Relaxed structures: AgScSe2

In AgScSe2, a fraction x of the Sc atoms was replaced by In. Every composition used one cell of 12 atoms with 3 of these sites, and the atoms and the lattice relaxed.

AgScSe2 (R-3m), relaxed in r2SCAN+SOC (our DFT code):
{"group": "R-3m", "cell": {"a": 3.941, "c": 23.53}, "sites": [["Ag", "3a", 0, 0, 0], ["Sc", "3b", 0, 0, 0.5], ["Se", "6c", 0, 0, 0.1047]]}

AgScSe2 (started in R-3m), relaxed in SCAN+rVV10 (VASP):
{"group": "C2/m", "cell": {"a": 6.788, "b": 3.908, "c": 8.131, "beta": 106.03}, "sites": [["Ag", "2a", 0, 0, 0], ["Sc", "2d", 0, 0.5, 0.5], ["Se", "4i", 0.105, 0, 0.3126]]}

AgScSe2 (R-3m), relaxed in optB88-vdW (SIESTA):
{"group": "R-3m", "cell": {"a": 3.947, "c": 23.913}, "sites": [["Ag", "3a", 0, 0, 0], ["Sc", "3b", 0, 0, 0.5], ["Se", "6c", 0, 0, 0.1052]]}

Ag3Sc2InSe6 (C2/m), relaxed in PBEsol (our DFT code):
{"group": "C2/m", "cell": {"a": 6.831, "b": 11.809, "c": 8.106, "beta": 106.08}, "sites": [["Ag", "2a", 0, 0, 0], ["Ag", "4g", 0, 0.338, 0], ["In", "2d", 0, 0.5, 0.5], ["Sc", "4h", 0, 0.1666, 0.5], ["Se", "4i", 0.0991, 0, 0.3123], ["Se", "8j", 0.1081, 0.3308, 0.3124]]}

Ag3Sc2InSe6 (C2/m), relaxed in r2SCAN (our DFT code):
{"group": "C2/m", "cell": {"a": 6.896, "b": 11.932, "c": 8.18, "beta": 106.23}, "sites": [["Ag", "2a", 0, 0, 0], ["Ag", "4g", 0, 0.3379, 0], ["In", "2d", 0, 0.5, 0.5], ["Sc", "4h", 0, 0.1666, 0.5], ["Se", "4i", 0.1003, 0, 0.3134], ["Se", "8j", 0.1071, 0.3315, 0.3135]]}

Ag3Sc2InSe6 (C2/m), relaxed in r2SCAN+SOC (our DFT code):
{"group": "C2/m", "cell": {"a": 6.894, "b": 11.935, "c": 8.184, "beta": 106.35}, "sites": [["Ag", "2a", 0, 0, 0], ["Ag", "4g", 0, 0.3361, 0], ["In", "2d", 0, 0.5, 0.5], ["Sc", "4h", 0, 0.1666, 0.5], ["Se", "4i", 0.0999, 0, 0.3134], ["Se", "8j", 0.1065, 0.3314, 0.3135]]}

Ag3Sc2InSe6 (C2/m), relaxed in optB88-vdW (SIESTA):
{"group": "C2/m", "cell": {"a": 6.924, "b": 12.015, "c": 8.372, "beta": 107.18}, "sites": [["Ag", "2a", 0, 0, 0], ["Ag", "4g", 0, 0.3369, 0], ["In", "2d", 0, 0.5, 0.5], ["Sc", "4h", 0, 0.1666, 0.5], ["Se", "4i", 0.0912, 0, 0.3143], ["Se", "8j", 0.1042, 0.3292, 0.3145]]}

Ag3ScIn2Se6 (C2/m), relaxed in PBEsol (our DFT code):
{"group": "C2/m", "cell": {"a": 6.915, "b": 11.948, "c": 8.113, "beta": 106.5}, "sites": [["Ag", "2a", 0, 0, 0], ["Ag", "4g", 0, 0.3244, 0], ["In", "4h", 0, 0.1672, 0.5], ["Sc", "2d", 0, 0.5, 0.5], ["Se", "4i", 0.1096, 0, 0.3131], ["Se", "8j", 0.1017, 0.3354, 0.3123]]}

Ag3ScIn2Se6 (C2/m), relaxed in r2SCAN (our DFT code):
{"group": "C2/m", "cell": {"a": 6.953, "b": 12.036, "c": 8.198, "beta": 106.63}, "sites": [["Ag", "2a", 0, 0, 0], ["Ag", "4g", 0, 0.3264, 0], ["In", "4h", 0, 0.167, 0.5], ["Sc", "2d", 0, 0.5, 0.5], ["Se", "4i", 0.1076, 0, 0.3137], ["Se", "8j", 0.1017, 0.3349, 0.3132]]}

Ag3ScIn2Se6 (C2/m), relaxed in r2SCAN+SOC (our DFT code):
{"group": "C2/m", "cell": {"a": 6.953, "b": 12.037, "c": 8.197, "beta": 106.65}, "sites": [["Ag", "2a", 0, 0, 0], ["Ag", "4g", 0, 0.3266, 0], ["In", "4h", 0, 0.167, 0.5], ["Sc", "2d", 0, 0.5, 0.5], ["Se", "4i", 0.1075, 0, 0.3137], ["Se", "8j", 0.1016, 0.3349, 0.3132]]}

AgInSe2 (C2/m), relaxed in HSE06 (our DFT code):
{"group": "C2/m", "cell": {"a": 7.035, "b": 4.052, "c": 8.165, "beta": 106.17}, "sites": [["Ag", "2a", 0, 0, 0], ["In", "2d", 0, 0.5, 0.5], ["Se", "4i", 0.107, 0, 0.3155]]}

AgInSe2 (C2/m), relaxed in PBEsol (our DFT code):
{"group": "C2/m", "cell": {"a": 6.97, "b": 4.019, "c": 8.107, "beta": 106.39}, "sites": [["Ag", "2a", 0, 0, 0], ["In", "2d", 0, 0.5, 0.5], ["Se", "4i", 0.1053, 0, 0.313]]}

AgInSe2 (C2/m), relaxed in r2SCAN (our DFT code):
{"group": "C2/m", "cell": {"a": 6.999, "b": 4.032, "c": 8.178, "beta": 106.11}, "sites": [["Ag", "2a", 0, 0, 0], ["In", "2d", 0, 0.5, 0.5], ["Se", "4i", 0.1062, 0, 0.3135]]}
